Relaxed structures: Ba2HfTiO6

The Ti and Hf atoms of Ba2HfTiO6 were arranged in different patterns on the sites that they share. All patterns used one cell of 20 atoms with 4 of these sites, and the atoms and the lattice relaxed.

Ba2HfTiO6 (Pmm2), relaxed in PBEsol:
{"group": "Pmm2", "cell": {"a": 4.079, "b": 8.068, "c": 4.129}, "sites": [["Ba", "2h", 0.5, 0.2414, 0.4176], ["Hf", "1b", 0, 0.5, 0.9264], ["O", "1a", 0, 0, 0.453], ["O", "1b", 0, 0.5, 0.4295], ["O", "1c", 0.5, 0, 0.932], ["O", "1d", 0.5, 0.5, 0.9296], ["O", "2g", 0, 0.2398, 0.9398], ["Ti", "1a", 0, 0, 0.8946]]}

Ba2HfTiO6 (P4/mmm), relaxed in PBEsol (doubtful: the cells may differ in a second way, such as a distortion that only some of them made, so their differences needn't come from the stated change):
{"group": "P4/mmm", "cell": {"a": 5.733, "c": 4.086}, "sites": [["Ba", "2e", 0, 0.5, 0.5], ["Hf", "1a", 0, 0, 0], ["O", "1b", 0, 0, 0.5], ["O", "1d", 0.5, 0.5, 0.5], ["O", "4j", 0.2571, 0.2571, 0], ["Ti", "1c", 0.5, 0.5, 0]]}
